Relaxed structures: MnFeCo2Ni4

In MnFeCo2Ni4, one Ni atom in 16 (next to 4 Co, 4 Fe and 4 Ni) was replaced by Zn, Ag or Au. All runs used one cell of 32 atoms, in which the atoms and the lattice relaxed.

MnFeCo2Ni4 (P4mm), spin-polarized, relaxed in r2SCAN:
{"group": "P4mm", "cell": {"a": 3.493, "c": 7.271}, "sites": [["Co", "2c", 0, 0.5, 0.7552], ["Fe", "1a", 0, 0, 0.0016], ["Mn", "1a", 0, 0, 0.4963], ["Ni", "1b", 0.5, 0.5, 0.0074], ["Ni", "1b", 0.5, 0.5, 0.4938], ["Ni", "2c", 0, 0.5, 0.2453]]}

Zn substituting for Ni (next to 4 Co, 4 Fe and 4 Ni) in MnFeCo2Ni4 (P4mm), 1 in 16, spin-polarized, relaxed in r2SCAN:
{"group": "I4mm", "cell": {"a": 7.022, "c": 14.471}, "sites": [["Co", "8d", 0, 0.2492, 0.3727], ["Co", "8d", 0, 0.2501, 0.8725], ["Fe", "8c", 0.2447, 0.2447, 0.2503], ["Mn", "8c", 0.2497, 0.2497, 0.0015], ["Ni", "2a", 0, 0, 0.0032], ["Ni", "2a", 0, 0, 0.2461], ["Ni", "2a", 0, 0, 0.5046], ["Ni", "4b", 0, 0.5, 0.0027], ["Ni", "4b", 0, 0.5, 0.2465], ["Ni", "8d", 0, 0.2498, 0.1268], ["Ni", "8d", 0, 0.2526, 0.6268], ["Zn", "2a", 0, 0, 0.7446]]}

Zn substituting for Ni (next to 4 Co, 4 Fe and 4 Ni) in MnFeCo2Ni4 (P4mm), 1 in 16, spin-polarized, relaxed in PBEsol:
{"group": "I4mm", "cell": {"a": 7.013, "c": 13.935}, "sites": [["Co", "8d", 0, 0.2497, 0.3735], ["Co", "8d", 0, 0.2518, 0.8736], ["Fe", "8c", 0.2459, 0.2459, 0.2526], ["Mn", "8c", 0.2499, 0.2499, 0.9992], ["Ni", "2a", 0, 0, 0.0004], ["Ni", "2a", 0, 0, 0.2491], ["Ni", "2a", 0, 0, 0.5018], ["Ni", "4b", 0, 0.5, 0.0007], ["Ni", "4b", 0, 0.5, 0.2493], ["Ni", "8d", 0, 0.2495, 0.1257], ["Ni", "8d", 0, 0.2526, 0.6256], ["Zn", "2a", 0, 0, 0.7478]]}

Ag substituting for Ni (next to 4 Co, 4 Fe and 4 Ni) in MnFeCo2Ni4 (P4mm), 1 in 16, spin-polarized, relaxed in r2SCAN:
{"group": "I4mm", "cell": {"a": 7.046, "c": 14.572}, "sites": [["Ag", "2a", 0, 0, 0.7475], ["Co", "8d", 0, 0.248, 0.3729], ["Co", "8d", 0, 0.2572, 0.8746], ["Fe", "8c", 0.2406, 0.2406, 0.2501], ["Mn", "8c", 0.2495, 0.2495, 0.5018], ["Ni", "2a", 0, 0, 0.0018], ["Ni", "2a", 0, 0, 0.2452], ["Ni", "2a", 0, 0, 0.5048], ["Ni", "4b", 0, 0.5, 0.003], ["Ni", "4b", 0, 0.5, 0.2461], ["Ni", "8d", 0, 0.2489, 0.1262], ["Ni", "8d", 0, 0.2562, 0.6249]]}

Ag substituting for Ni (next to 4 Co, 4 Fe and 4 Ni) in MnFeCo2Ni4 (P4mm), 1 in 16, spin-polarized, relaxed in PBEsol:
{"group": "I4mm", "cell": {"a": 7.032, "c": 14.047}, "sites": [["Ag", "2a", 0, 0, 0.7483], ["Co", "8d", 0, 0.2489, 0.374], ["Co", "8d", 0, 0.2565, 0.8755], ["Fe", "8c", 0.2425, 0.2425, 0.2527], ["Mn", "8c", 0.2497, 0.2497, 0.9994], ["Ni", "2a", 0, 0, 0.0003], ["Ni", "2a", 0, 0, 0.2488], ["Ni", "2a", 0, 0, 0.502], ["Ni", "4b", 0, 0.5, 0.0008], ["Ni", "4b", 0, 0.5, 0.2489], ["Ni", "8d", 0, 0.2488, 0.1256], ["Ni", "8d", 0, 0.2562, 0.6232]]}

Au substituting for Ni (next to 4 Co, 4 Fe and 4 Ni) in MnFeCo2Ni4 (P4mm), 1 in 16, spin-polarized, relaxed in r2SCAN:
{"group": "I4mm", "cell": {"a": 7.051, "c": 14.58}, "sites": [["Au", "2a", 0, 0, 0.7481], ["Co", "8d", 0, 0.2479, 0.3729], ["Co", "8d", 0, 0.2589, 0.8749], ["Fe", "8c", 0.2405, 0.2405, 0.2502], ["Mn", "8c", 0.2494, 0.2494, 0.5017], ["Ni", "2a", 0, 0, 0.0016], ["Ni", "2a", 0, 0, 0.2452], ["Ni", "2a", 0, 0, 0.504], ["Ni", "4b", 0, 0.5, 0.0033], ["Ni", "4b", 0, 0.5, 0.246], ["Ni", "8d", 0, 0.2489, 0.1262], ["Ni", "8d", 0, 0.2561, 0.6247]]}

Au substituting for Ni (next to 4 Co, 4 Fe and 4 Ni) in MnFeCo2Ni4 (P4mm), 1 in 16, spin-polarized, relaxed in PBEsol:
{"group": "I4mm", "cell": {"a": 7.035, "c": 14.066}, "sites": [["Au", "2a", 0, 0, 0.7488], ["Co", "8d", 0, 0.2488, 0.374], ["Co", "8d", 0, 0.2573, 0.8757], ["Fe", "8c", 0.2421, 0.2421, 0.2527], ["Mn", "8c", 0.2497, 0.2497, 0.9993], ["Ni", "2a", 0, 0, 0.0004], ["Ni", "2a", 0, 0, 0.2487], ["Ni", "2a", 0, 0, 0.5014], ["Ni", "4b", 0, 0.5, 0.0009], ["Ni", "4b", 0, 0.5, 0.2489], ["Ni", "8d", 0, 0.2488, 0.1256], ["Ni", "8d", 0, 0.2562, 0.623]]}
